Computed properties of Zr3CoNi2Al3 (P-62m)

The starting structure is a calculated one from the Open Quantum Materials Database.

Our DFT code relaxed the cell in r2SCAN, with our DFT code's soft PAW datasets, plane waves to 500 eV, Gaussian smearing of 0.1 eV. That geometry also served for the hybrid HSE06 (our DFT code). A copy was also relaxed with PBEsol (our DFT code) and the machine-learned potential PET-OMat-S.

Computing times, on virtual CPUs of a shared AMD EPYC server
Method | k-points | One run
r2SCAN (our DFT code) | 6×6×9 | 54 s on 1 CPU
r2SCAN (VASP) | 6×6×9 | not given
PBEsol (our DFT code) | 6×6×9 | 39 s on 1 CPU
MS-B86bl (VASP) | 6×6×9 | not given
r2SCAN+rVV10 (our DFT code) | 6×6×9 | 37 s on 1 CPU
HSE06 (our DFT code) | 6×6×9 | 71 s on 6 CPUs
HSE12 (our DFT code) | 6×6×9 | 1.7 min on 6 CPUs
PET-OMat-S | n/a | under 1 s on 1 CPU
One run is the wall time to compute the 9-atom cell from scratch, at fixed geometry with those k-points, plus any analysis of its bands, orbitals and charges, which differs between methods.

The properties listed below are for a state with no moment on Co or Ni. HSE06 tends to make a metal's bands too wide and its moments too large, so a GGA is often nearer to measurement. The density of states is a broadened average over interpolated bands, and can be 20% or more from the value at the Fermi level itself.

Property | r2SCAN | HSE06 | PBEsol | PET-OMat-S
Formation energy (eV/atom) | −0.613 | n/a | −0.625 | −0.619
Volume per atom (Å³) | 15.77 | n/a | 15.50 | 15.94
Bulk modulus (GPa) | n/a | n/a | 150 | 132
Density of states at E_F (states/eV per atom) | 0.64 | 0.47 | 0.71 | n/a
Shear modulus (GPa) | n/a | n/a | 54 | 55
Debye temperature from elasticity (K) | n/a | n/a | 390 | 395
Highest phonon at Γ (cm⁻¹) | n/a | n/a | 337 | 324

It has no band gap in r2SCAN. It has none in HSE06 or HSE12 either. The force field EAM has no result, as it relaxes the parent to another structure.

At 0 K, PBEsol finds no imaginary vibration at the zone centre.

{"space_group": "P-62m (No. 189)", "abc_angstrom": [6.813, 6.813, 3.53], "angles": [90, 90, 120], "sites": [["Al", "3g", 0, 0.7535, 0.5], ["Co", "1a", 0, 0, 0], ["Ni", "2d", 0.3333, 0.6667, 0.5], ["Zr", "3f", 0, 0.4092, 0]]}